Relaxed structures: La2MnNiO6

In La2MnNiO6, one Ni atom in 4 was replaced by Mg or Co. All runs used one cell of 40 atoms, in which the atoms and the lattice relaxed.

La2MnNiO6 (R-3), spin-polarized, relaxed in r2SCAN+rVV10:
{"group": "R-3", "cell": {"a": 5.486, "c": 13.155}, "sites": [["La", "6c", 0, 0, 0.2499], ["Mn", "3b", 0, 0, 0.5], ["Ni", "3a", 0, 0, 0], ["O", "18f", 0.0111, 0.5617, 0.2484]]}

Mg substituting for Ni in La2MnNiO6 (R-3), 1 in 4, spin-polarized, relaxed in r2SCAN:
{"group": "R-3", "cell": {"a": 11.012, "c": 13.218}, "sites": [["La", "6c", 0, 0, 0.251], ["La", "18f", 0.0004, 0.4997, 0.2498], ["Mg", "3a", 0, 0, 0], ["Mn", "3b", 0, 0, 0.5], ["Mn", "9d", 0, 0.5, 0.5], ["Ni", "9e", 0, 0.5, 0], ["O", "18f", 0.0053, 0.7817, 0.7521], ["O", "18f", 0.0065, 0.2825, 0.7509], ["O", "18f", 0.0525, 0.8915, 0.4184], ["O", "18f", 0.0576, 0.1735, 0.9143]]}

Mg substituting for Ni in La2MnNiO6 (R-3), 1 in 4, spin-polarized, relaxed in PBEsol:
{"group": "R-3", "cell": {"a": 10.941, "c": 13.082}, "sites": [["La", "6c", 0, 0, 0.2509], ["La", "18f", 0.0012, 0.4999, 0.2497], ["Mg", "3a", 0, 0, 0], ["Mn", "3b", 0, 0, 0.5], ["Mn", "9d", 0, 0.5, 0.5], ["Ni", "9e", 0, 0.5, 0], ["O", "18f", 0.0033, 0.781, 0.7526], ["O", "18f", 0.0066, 0.283, 0.7492], ["O", "18f", 0.054, 0.8919, 0.418], ["O", "18f", 0.0561, 0.1734, 0.9141]]}

Mg substituting for Ni in La2MnNiO6 (R-3), 1 in 4, spin-polarized, relaxed in r2SCAN+rVV10:
{"group": "R-3", "cell": {"a": 10.975, "c": 13.175}, "sites": [["La", "6c", 0, 0, 0.2508], ["La", "18f", 0.0005, 0.4998, 0.2498], ["Mg", "3a", 0, 0, 0], ["Mn", "3b", 0, 0, 0.5], ["Mn", "9d", 0, 0.5, 0.5], ["Ni", "9e", 0, 0.5, 0], ["O", "18f", 0.0051, 0.7808, 0.7521], ["O", "18f", 0.0063, 0.2817, 0.7508], ["O", "18f", 0.0533, 0.8921, 0.4184], ["O", "18f", 0.0582, 0.1732, 0.9143]]}

Co substituting for Ni in La2MnNiO6 (R-3), 1 in 4, spin-polarized, relaxed in r2SCAN:
{"group": "R-3", "cell": {"a": 11.02, "c": 13.194}, "sites": [["Co", "3a", 0, 0, 0], ["La", "6c", 0, 0, 0.2499], ["La", "18f", 0.0006, 0.5003, 0.2499], ["Mn", "3b", 0, 0, 0.5], ["Mn", "9d", 0, 0.5, 0.5], ["Ni", "9e", 0, 0.5, 0], ["O", "18f", 0.0056, 0.7822, 0.7518], ["O", "18f", 0.0057, 0.2821, 0.7516], ["O", "18f", 0.0516, 0.8908, 0.4183], ["O", "18f", 0.0576, 0.1729, 0.9155]]}

Co substituting for Ni in La2MnNiO6 (R-3), 1 in 4, spin-polarized, relaxed in PBEsol:
{"group": "R-3", "cell": {"a": 10.942, "c": 13.046}, "sites": [["Co", "3a", 0, 0, 0], ["La", "6c", 0, 0, 0.2497], ["La", "18f", 0.0007, 0.5002, 0.2497], ["Mn", "3b", 0, 0, 0.5], ["Mn", "9d", 0, 0.5, 0.5], ["Ni", "9e", 0, 0.5, 0], ["O", "18f", 0.0045, 0.7817, 0.7514], ["O", "18f", 0.0048, 0.2819, 0.7511], ["O", "18f", 0.0522, 0.8903, 0.4179], ["O", "18f", 0.0572, 0.1715, 0.9158]]}

Co substituting for Ni in La2MnNiO6 (R-3), 1 in 4, spin-polarized, relaxed in r2SCAN+rVV10:
{"group": "R-3", "cell": {"a": 10.983, "c": 13.151}, "sites": [["Co", "3a", 0, 0, 0], ["La", "6c", 0, 0, 0.2495], ["La", "18f", 0.0008, 0.5004, 0.2499], ["Mn", "3b", 0, 0, 0.5], ["Mn", "9d", 0, 0.5, 0.5], ["Ni", "9e", 0, 0.5, 0], ["O", "18f", 0.0052, 0.7812, 0.7518], ["O", "18f", 0.0057, 0.2813, 0.7513], ["O", "18f", 0.0528, 0.8916, 0.4183], ["O", "18f", 0.058, 0.1725, 0.9153]]}
